Relaxed structures: Na3Li3Cl4I2

Biaxial strain was applied to Na3Li3Cl4I2 in the (100) plane. Positive strain is tensile. Indices refer to the conventional cell of the ordered crystal (P2/m). On the hexagonal axes of the simpler crystal in which Li and Na aren't told apart, (100) is of the type {10-10}. The atoms and the rest of the lattice relaxed, so that the only stress is the imposed one.

Na3Li3Cl4I2 (P2/m), -3% biaxial strain in the (100) plane, relaxed in PBEsol (GPAW):
{"group": "P2/m", "cell": {"a": 7.086, "b": 3.876, "c": 9.401, "beta": 90.51}, "sites": [["Cl", "2m", 0.3578, 0, 0.6466], ["Cl", "2n", 0.1878, 0.5, 0.3428], ["I", "1a", 0, 0, 0], ["I", "1e", 0.5, 0.5, 0], ["Li", "1h", 0.5, 0.5, 0.5], ["Li", "2m", 0.3346, 0, 0.1925], ["Na", "1c", 0, 0, 0.5], ["Na", "2n", 0.1719, 0.5, 0.7958]]}

Na3Li3Cl4I2 (P2/m), -1.5% biaxial strain in the (100) plane, relaxed in PBEsol (GPAW):
{"group": "P2/m", "cell": {"a": 7.006, "b": 3.936, "c": 9.546, "beta": 90.44}, "sites": [["Cl", "2m", 0.3564, 0, 0.6473], ["Cl", "2n", 0.1889, 0.5, 0.3434], ["I", "1a", 0, 0, 0], ["I", "1e", 0.5, 0.5, 0], ["Li", "1h", 0.5, 0.5, 0.5], ["Li", "2m", 0.3374, 0, 0.1922], ["Na", "1c", 0, 0, 0.5], ["Na", "2n", 0.1697, 0.5, 0.7964]]}

Na3Li3Cl4I2 (P2/m), +1.5% biaxial strain in the (100) plane, relaxed in PBEsol (GPAW):
{"group": "P2/m", "cell": {"a": 6.862, "b": 4.056, "c": 9.837, "beta": 90.39}, "sites": [["Cl", "2m", 0.354, 0, 0.6494], ["Cl", "2n", 0.1913, 0.5, 0.3452], ["I", "1a", 0, 0, 0], ["I", "1e", 0.5, 0.5, 0], ["Li", "1h", 0.5, 0.5, 0.5], ["Li", "2m", 0.344, 0, 0.1912], ["Na", "1c", 0, 0, 0.5], ["Na", "2n", 0.165, 0.5, 0.7978]]}

Na3Li3Cl4I2 (P2/m), +3% biaxial strain in the (100) plane, relaxed in PBEsol (GPAW):
{"group": "P2/m", "cell": {"a": 6.796, "b": 4.116, "c": 9.982, "beta": 90.46}, "sites": [["Cl", "2m", 0.3526, 0, 0.6509], ["Cl", "2n", 0.1924, 0.5, 0.3465], ["I", "1a", 0, 0, 0], ["I", "1e", 0.5, 0.5, 0], ["Li", "1h", 0.5, 0.5, 0.5], ["Li", "2m", 0.3479, 0, 0.1903], ["Na", "1c", 0, 0, 0.5], ["Na", "2n", 0.1623, 0.5, 0.7985]]}

Na3Li3Cl4I2 (P2/m), +3% biaxial strain in the (100) plane, other dimensions held, relaxed in PBEsol (GPAW):
{"group": "P2/m", "cell": {"a": 6.931, "b": 4.116, "c": 9.982, "beta": 90.4}, "sites": [["Cl", "2m", 0.3532, 0, 0.6504], ["Cl", "2n", 0.1914, 0.5, 0.3461], ["I", "1a", 0, 0, 0], ["I", "1e", 0.5, 0.5, 0], ["Li", "1h", 0.5, 0.5, 0.5], ["Li", "2m", 0.3471, 0, 0.1913], ["Na", "1c", 0, 0, 0.5], ["Na", "2n", 0.1639, 0.5, 0.7993]]}
